Sr3Hf2TaO9 (P-3m1)

This crystal was derived from Sr3Hf2ZrO9 (P-3m1; itself made from SrHfO3 by substitution) by replacing Zr by Ta.

Structure relaxed by PBEsol in the program VASP. Relaxed separately: the machine-learned potential SevenNet-0.

Computing times, on virtual CPUs of a shared server
Method | k-points | One run
PBEsol (VASP) | 7×7×5 | 2.9 min on 2 CPUs
SevenNet-0 | n/a | under 1 s on 1 CPU
One run is the wall time to compute the 15-atom cell from scratch, at fixed geometry with those k-points, plus any analysis of its bands, orbitals and charges, which differs between methods.

A machine-learned potential finds that this structure, once disturbed, distorts and gains at least 9 meV per atom. The density of states is a broadened average over interpolated bands, and can be 20% or more from the value at the Fermi level itself.

data_Sr3Hf2TaO9
_symmetry_space_group_name_H-M 'P-3m1'
_symmetry_Int_Tables_number 164
_cell_length_a 5.759
_cell_length_b 5.759
_cell_length_c 7.045
_cell_angle_alpha 90
_cell_angle_beta 90
_cell_angle_gamma 120
loop_
_atom_site_label
_atom_site_fract_x
_atom_site_fract_y
_atom_site_fract_z
O1 0 0.5 0
O2 0.1644 0.3287 0.3371
Sr1 0.6667 0.3333 0.3306
Sr2 0 0 0
Ta1 0 0 0.5
Hf1 0.3333 0.6667 0.1681

Formation energy (eV/atom): PBEsol gives −3.296, SevenNet-0 gives −3.214
Volume per atom (Å³): PBEsol gives 13.49, SevenNet-0 gives 13.96
Bulk modulus (GPa): SevenNet-0 gives 159
Density of states within 0.4 eV of E_F (states/eV per atom): PBEsol gives 0.18

It has no band gap in PBEsol, and the states at the Fermi level are mainly Ta d and Hf d.

At 0 K, SevenNet-0 finds it unstable, with imaginary vibration at the zone centre (down to 54i cm⁻¹).